Relaxed structures: Fe2CoMn2

In Fe2CoMn2, one Mn atom in 10 (8-fold site) was replaced by Cu, Pd or Pt. All runs used one cell of 25 atoms, in which the atoms and the lattice relaxed.

Cu substituting for Mn (8-fold site) in Fe2CoMn2 (I4mm), 1 in 10, spin-polarized, relaxed in PBEsol:
{"group": "I4", "cell": {"a": 6.179, "c": 14.211}, "sites": [["Co", "2a", 0, 0, 0.8009], ["Co", "8c", 0.1019, 0.6952, 0.3029], ["Cu", "2a", 0, 0, 0.2], ["Fe", "2a", 0, 0, 0.3964], ["Fe", "2a", 0, 0, 0.5983], ["Fe", "8c", 0.0999, 0.701, 0.8997], ["Fe", "8c", 0.1016, 0.6955, 0.0961], ["Mn", "2a", 0, 0, 0.0045], ["Mn", "8c", 0.1001, 0.7014, 0.5023], ["Mn", "8c", 0.1051, 0.6979, 0.6991]]}

Pd substituting for Mn (8-fold site) in Fe2CoMn2 (I4mm), 1 in 10, spin-polarized, relaxed in PBEsol:
{"group": "I4", "cell": {"a": 6.199, "c": 14.316}, "sites": [["Co", "2a", 0, 0, 0.8015], ["Co", "8c", 0.1034, 0.69, 0.3053], ["Fe", "2a", 0, 0, 0.3964], ["Fe", "2a", 0, 0, 0.5975], ["Fe", "8c", 0.1008, 0.7018, 0.9006], ["Fe", "8c", 0.1027, 0.691, 0.0939], ["Mn", "2a", 0, 0, 0.0038], ["Mn", "8c", 0.1009, 0.7023, 0.5014], ["Mn", "8c", 0.1047, 0.6991, 0.6991], ["Pd", "2a", 0, 0, 0.1997]]}

Pt substituting for Mn (8-fold site) in Fe2CoMn2 (I4mm), 1 in 10, spin-polarized, relaxed in PBEsol:
{"group": "I4", "cell": {"a": 6.205, "c": 14.333}, "sites": [["Co", "2a", 0, 0, 0.8015], ["Co", "8c", 0.1031, 0.6895, 0.3054], ["Fe", "2a", 0, 0, 0.3962], ["Fe", "2a", 0, 0, 0.5974], ["Fe", "8c", 0.1007, 0.7022, 0.9009], ["Fe", "8c", 0.1025, 0.6905, 0.094], ["Mn", "2a", 0, 0, 0.0038], ["Mn", "8c", 0.1009, 0.7027, 0.5011], ["Mn", "8c", 0.1058, 0.6996, 0.6991], ["Pt", "2a", 0, 0, 0.1992]]}
